Relaxed structures: ZrRuAl

Films of ZrRuAl with (100) faces were cut to different thicknesses. Each has the bulk's composition, and bare surfaces. Indices refer to the conventional cell of the ordered crystal (Cmcm). The in-plane lattice was held at the bulk's, and all atoms relaxed.

The (100) surface of ZrRuAl (Cmcm), 4.1 Å film, relaxed in r2SCAN:
12
Lattice="5.3715 0 0 0 9.3285 0 0 0 15.0481" pbc="T T F"
Al 0 4.664 6.342
Al 2.686 4.664 6.342
Zr 1.343 1.863 6.732
Zr 4.029 7.466 6.732
Ru 4.029 0.903 6.784
Ru 1.343 8.426 6.784
Zr 4.029 2.802 8.316
Ru 1.343 3.761 8.264
Ru 4.029 5.567 8.264
Zr 1.343 6.527 8.316
Al 0 0 8.707
Al 2.686 0 8.707

The (100) surface of ZrRuAl (Cmcm), 4.1 Å film, relaxed in PBEsol:
12
Lattice="5.335 0 0 0 9.238 0 0 0 15.0481" pbc="T T F"
Al 0 4.619 6.331
Al 2.667 4.619 6.331
Zr 1.334 1.842 6.731
Zr 4.001 7.396 6.731
Ru 4.001 0.887 6.774
Ru 1.334 8.351 6.774
Zr 4.001 2.777 8.318
Ru 1.334 3.732 8.274
Ru 4.001 5.506 8.274
Zr 1.334 6.461 8.318
Al 0 0 8.717
Al 2.667 0 8.717

The (100) surface of ZrRuAl (Cmcm), 6.1 Å film, relaxed in r2SCAN:
18
Lattice="5.3715 0 0 0 9.3285 0 0 0 17.0963" pbc="T T F"
Ru 4.029 0.829 6.599
Zr 1.343 1.807 6.56
Al 0 4.664 6.563
Al 2.686 4.664 6.563
Zr 4.029 7.522 6.56
Ru 1.343 8.499 6.599
Al 0 0 8.548
Al 2.686 0 8.548
Zr 4.029 2.614 8.548
Ru 1.343 3.647 8.548
Ru 4.029 5.681 8.548
Zr 1.343 6.715 8.548
Ru 4.029 0.829 10.497
Zr 1.343 1.807 10.537
Al 0 4.664 10.533
Al 2.686 4.664 10.533
Zr 4.029 7.522 10.537
Ru 1.343 8.499 10.497

The (100) surface of ZrRuAl (Cmcm), 6.1 Å film, relaxed in PBEsol:
18
Lattice="5.335 0 0 0 9.238 0 0 0 17.0963" pbc="T T F"
Ru 4.001 0.846 6.602
Zr 1.334 1.791 6.57
Al 0 4.619 6.551
Al 2.667 4.619 6.551
Zr 4.001 7.447 6.57
Ru 1.334 8.392 6.602
Al 0 0 8.548
Al 2.667 0 8.548
Zr 4.001 2.606 8.548
Ru 1.334 3.62 8.548
Ru 4.001 5.618 8.548
Zr 1.334 6.632 8.548
Ru 4.001 0.846 10.494
Zr 1.334 1.791 10.526
Al 0 4.619 10.545
Al 2.667 4.619 10.545
Zr 4.001 7.447 10.526
Ru 1.334 8.392 10.494

The (100) surface of ZrRuAl (Cmcm), 8.2 Å film, relaxed in r2SCAN:
24
Lattice="5.3715 0 0 0 9.3285 0 0 0 19.1444" pbc="T T F"
Al 0 4.664 6.418
Al 2.686 4.664 6.418
Zr 1.343 1.805 6.647
Zr 4.029 7.523 6.647
Ru 4.029 0.856 6.675
Ru 1.343 8.472 6.675
Ru 1.343 3.726 8.417
Ru 4.029 5.602 8.417
Zr 4.029 2.671 8.459
Zr 1.343 6.657 8.459
Al 0 0 8.673
Al 2.686 0 8.673
Al 0 4.664 10.471
Al 2.686 4.664 10.471
Ru 4.029 0.938 10.727
Zr 1.343 1.993 10.685
Zr 4.029 7.336 10.685
Ru 1.343 8.39 10.727
Zr 4.029 2.859 12.497
Ru 1.343 3.808 12.469
Ru 4.029 5.52 12.469
Zr 1.343 6.47 12.497
Al 0 0 12.727
Al 2.686 0 12.727

The (100) surface of ZrRuAl (Cmcm), 8.2 Å film, relaxed in PBEsol:
24
Lattice="5.335 0 0 0 9.238 0 0 0 19.1444" pbc="T T F"
Al 0 4.619 6.397
Al 2.667 4.619 6.397
Ru 4.001 0.884 6.678
Zr 1.334 1.79 6.688
Zr 4.001 7.448 6.688
Ru 1.334 8.354 6.678
Ru 1.334 3.709 8.414
Ru 4.001 5.529 8.414
Zr 4.001 2.662 8.472
Zr 1.334 6.576 8.472
Al 0 0 8.674
Al 2.667 0 8.674
Al 0 4.619 10.471
Al 2.667 4.619 10.471
Ru 4.001 0.91 10.731
Zr 1.334 1.957 10.672
Zr 4.001 7.281 10.672
Ru 1.334 8.328 10.731
Zr 4.001 2.829 12.457
Ru 1.334 3.735 12.467
Ru 4.001 5.503 12.467
Zr 1.334 6.409 12.457
Al 0 0 12.748
Al 2.667 0 12.748
